Relaxed structures: LaYSc2O6

Biaxial strain was applied to LaYSc2O6 in the (10-10) plane. Positive strain is tensile. The atoms and the rest of the lattice relaxed, so that the only stress is the imposed one.

LaYSc2O6 (P-3m1), unstable to distortion according to a learned potential, relaxed in PBE (VASP):
{"group": "P-3m1", "cell": {"a": 3.677, "c": 12.4}, "sites": [["La", "1b", 0, 0, 0.5], ["O", "2c", 0, 0, 0.2407], ["O", "2d", "1/3", "2/3", 0.0775], ["O", "2d", "1/3", "2/3", 0.4094], ["Sc", "2d", "1/3", "2/3", 0.2422], ["Y", "1a", 0, 0, 0]]}

LaYSc2O6 (P-3m1), +1% biaxial strain in the (10-10) plane, relaxed in PBE (VASP):
{"group": "C2/m", "cell": {"a": 6.307, "b": 3.714, "c": 12.524, "beta": 90.08}, "sites": [["La", "2c", 0, 0, 0.5], ["O", "4i", 0.0025, 0, 0.759], ["O", "4i", 0.1647, 0.5, 0.591], ["O", "4i", 0.1658, 0.5, 0.9218], ["Sc", "4i", 0.1675, 0.5, 0.7576], ["Y", "2a", 0, 0, 0]]}

LaYSc2O6 (P-3m1), +2% biaxial strain in the (10-10) plane, relaxed in PBE (VASP):
{"group": "C2/m", "cell": {"a": 6.245, "b": 3.75, "c": 12.648, "beta": 90.15}, "sites": [["La", "2c", 0, 0, 0.5], ["O", "4i", 0.0051, 0, 0.7586], ["O", "4i", 0.1629, 0.5, 0.5914], ["O", "4i", 0.1649, 0.5, 0.9212], ["Sc", "4i", 0.1684, 0.5, 0.7574], ["Y", "2a", 0, 0, 0]]}

LaYSc2O6 (P-3m1), +3% biaxial strain in the (10-10) plane, relaxed in PBE (VASP):
{"group": "C2/m", "cell": {"a": 6.184, "b": 3.787, "c": 12.772, "beta": 90.22}, "sites": [["La", "2c", 0, 0, 0.5], ["O", "4i", 0.0079, 0, 0.7583], ["O", "4i", 0.1612, 0.5, 0.5917], ["O", "4i", 0.1642, 0.5, 0.9206], ["Sc", "4i", 0.1696, 0.5, 0.7573], ["Y", "2a", 0, 0, 0]]}

LaYSc2O6 (P-3m1), +3% biaxial strain in the (10-10) plane, other dimensions held, relaxed in PBE (VASP):
{"group": "C2/m", "cell": {"a": 6.368, "b": 3.787, "c": 12.772, "beta": 90.0}, "sites": [["La", "2c", 0, 0, 0.5], ["O", "4i", 0.0039, 0, 0.2412], ["O", "4i", 0.1644, 0.5, 0.409], ["O", "4i", 0.1662, 0.5, 0.0789], ["Sc", "4i", 0.169, 0.5, 0.2426], ["Y", "2a", 0, 0, 0]]}
